Relaxed structures: In2SeS

Biaxial strain was applied to a sheet of In2SeS in its plane. Positive strain is tensile. Only the atoms relaxed in the strained cells.

A sheet of In2SeS, -2% biaxial strain in its plane, relaxed in PBE (GPAW):
4
Lattice="3.9081 0 0 -1.9541 3.3846 0 0 0 18.249" pbc="T T F"
Se 0 0 6.448
In 0 2.256 7.814
In 0 2.256 10.625
S 0 0 11.806

A sheet of In2SeS, -1% biaxial strain in its plane, relaxed in PBE (GPAW):
4
Lattice="3.948 0 0 -1.974 3.4191 0 0 0 18.249" pbc="T T F"
Se 0 0 6.469
In 0 2.279 7.813
In 0 2.279 10.627
S 0 0 11.785

A sheet of In2SeS, +1% biaxial strain in its plane, relaxed in PBE (GPAW):
4
Lattice="4.0278 0 0 -2.0139 3.4882 0 0 0 18.249" pbc="T T F"
Se 0 0 6.51
In 0 2.325 7.811
In 0 2.325 10.63
S 0 0 11.742

A sheet of In2SeS, +2% biaxial strain in its plane, relaxed in PBE (GPAW):
4
Lattice="4.0677 0 0 -2.0338 3.5227 0 0 0 18.249" pbc="T T F"
Se 0 0 6.53
In 0 2.348 7.81
In 0 2.348 10.632
S 0 0 11.72
